Relaxed structures: CaAuGa6

Hydrostatic pressure was applied to CaAuGa6. The atoms and the lattice relaxed at each pressure.

CaAuGa6 (P4/mmm), relaxed in rVV10 (VASP):
{"group": "P4/mmm", "cell": {"a": 4.577, "c": 8.061}, "sites": [["Au", "1b", 0, 0, 0.5], ["Ca", "1a", 0, 0, 0], ["Ga", "2h", 0.5, 0.5, 0.1532], ["Ga", "4i", 0, 0.5, 0.3204]]}

CaAuGa6 (P4/mmm), at 5 GPa, relaxed in r2SCAN (VASP):
{"group": "P4/mmm", "cell": {"a": 4.213, "c": 8.218}, "sites": [["Au", "1b", 0, 0, 0.5], ["Ca", "1a", 0, 0, 0], ["Ga", "2h", 0.5, 0.5, 0.1456], ["Ga", "4i", 0, 0.5, 0.3166]]}

CaAuGa6 (P4/mmm), at 5 GPa, relaxed in PBEsol (GPAW):
{"group": "P4/mmm", "cell": {"a": 4.204, "c": 8.273}, "sites": [["Au", "1b", 0, 0, 0.5], ["Ca", "1a", 0, 0, 0], ["Ga", "2h", 0.5, 0.5, 0.1445], ["Ga", "4i", 0, 0.5, 0.3172]]}

CaAuGa6 (P4/mmm), at 10 GPa, relaxed in r2SCAN (VASP):
{"group": "P4/mmm", "cell": {"a": 4.131, "c": 8.159}, "sites": [["Au", "1b", 0, 0, 0.5], ["Ca", "1a", 0, 0, 0], ["Ga", "2h", 0.5, 0.5, 0.144], ["Ga", "4i", 0, 0.5, 0.3148]]}

CaAuGa6 (P4/mmm), at 10 GPa, relaxed in PBEsol (GPAW):
{"group": "P4/mmm", "cell": {"a": 4.12, "c": 8.214}, "sites": [["Au", "1b", 0, 0, 0.5], ["Ca", "1a", 0, 0, 0], ["Ga", "2h", 0.5, 0.5, 0.1428], ["Ga", "4i", 0, 0.5, 0.3153]]}

CaAuGa6 (P4/mmm), at 15 GPa, relaxed in r2SCAN (VASP):
{"group": "P4/mmm", "cell": {"a": 4.042, "c": 8.177}, "sites": [["Au", "1b", 0, 0, 0.5], ["Ca", "1a", 0, 0, 0], ["Ga", "2h", 0.5, 0.5, 0.1419], ["Ga", "4i", 0, 0.5, 0.313]]}

CaAuGa6 (P4/mmm), at 15 GPa, relaxed in PBEsol (GPAW):
{"group": "P4/mmm", "cell": {"a": 4.045, "c": 8.188}, "sites": [["Au", "1b", 0, 0, 0.5], ["Ca", "1a", 0, 0, 0], ["Ga", "2h", 0.5, 0.5, 0.1412], ["Ga", "4i", 0, 0.5, 0.3136]]}

CaAuGa6 (P4/mmm), at 20 GPa, relaxed in r2SCAN (VASP):
{"group": "P4/mmm", "cell": {"a": 3.937, "c": 8.294}, "sites": [["Au", "1b", 0, 0, 0.5], ["Ca", "1a", 0, 0, 0], ["Ga", "2h", 0.5, 0.5, 0.1385], ["Ga", "4i", 0, 0.5, 0.3111]]}

CaAuGa6 (P4/mmm), at 20 GPa, relaxed in PBEsol (GPAW):
{"group": "P4/mmm", "cell": {"a": 3.93, "c": 8.338}, "sites": [["Au", "1b", 0, 0, 0.5], ["Ca", "1a", 0, 0, 0], ["Ga", "2h", 0.5, 0.5, 0.1374], ["Ga", "4i", 0, 0.5, 0.3116]]}

CaAuGa6 (P4/mmm), at 20 GPa, relaxed in rVV10 (VASP):
{"group": "P4/mmm", "cell": {"a": 3.982, "c": 8.415}, "sites": [["Au", "1b", 0, 0, 0.5], ["Ca", "1a", 0, 0, 0], ["Ga", "2h", 0.5, 0.5, 0.1373], ["Ga", "4i", 0, 0.5, 0.3089]]}
